Trigonal AgLiHF from first principles

This crystal was derived from KLiHF (R3m; itself made from LiF by substitution) by replacing K by Ag.

Structure relaxed by PBE in the program VASP. Also run on that structure: the hybrid HSE06@PBE (GPAW) and rSCAN (GPAW). Relaxed separately: the machine-learned potential PET-MAD-S 1.6.

Computing times, on virtual CPUs of a shared server
Method | k-points | One run
PBE (VASP) | 10×10×10 | not given
rSCAN (GPAW) | 10×10×10 | 9.4 min on 2 CPUs
HSE06@PBE (GPAW) | 5×5×5 | 5.3 min on 2 CPUs
PET-MAD-S 1.6 | n/a | 1.5 s on 1 CPU
One run is the wall time to compute the 4-atom cell from scratch, at fixed geometry with those k-points, plus any analysis of its bands, orbitals and charges, which differs between methods.

An atom moved by 1.1 Å as the cell relaxed, so its bonds may not be those that it was built with. In PBE, the valence edge lies off the points of symmetry and was only roughly located, which at times puts the hole mass 10% or more off.

data_AgLiHF
_symmetry_space_group_name_H-M 'R3m'
_symmetry_Int_Tables_number 160
_cell_length_a 3.158
_cell_length_b 3.158
_cell_length_c 19.475
_cell_angle_alpha 90
_cell_angle_beta 90
_cell_angle_gamma 120
loop_
_atom_site_label
_atom_site_fract_x
_atom_site_fract_y
_atom_site_fract_z
H1 0 0 0.2897
Li1 0 0 0.4618
F1 0 0 0.7965
Ag1 0 0 0.952

Li has 3 F at 1.82 Å; Ag has 3 H at 1.83 Å.

At 0 K, PET-MAD-S 1.6 finds a vibration that is very soft or unstable.

Property | Method and value
Band gap (eV) | PBE gives 0.49, HSE06@PBE gives 1.37, rSCAN gives 0.60
Formation energy (eV/atom) | PBE gives −1.283, PET-MAD-S 1.6 gives −1.339
Volume per atom (Å³) | PBE gives 14.01, PET-MAD-S 1.6 gives 12.10
Bulk modulus (GPa) | PET-MAD-S 1.6 gives 27
Harmonic-mean electron mass (m_e) | PBE gives 0.523
Harmonic-mean hole mass (m_e) | PBE gives 0.31

In PBE the gap is indirect; the valence edge is mainly Ag d and H s; the conduction edge is mainly Ag p. Local-orbital LDA in the program SIESTA has no result, as it relaxes the crystal to another structure.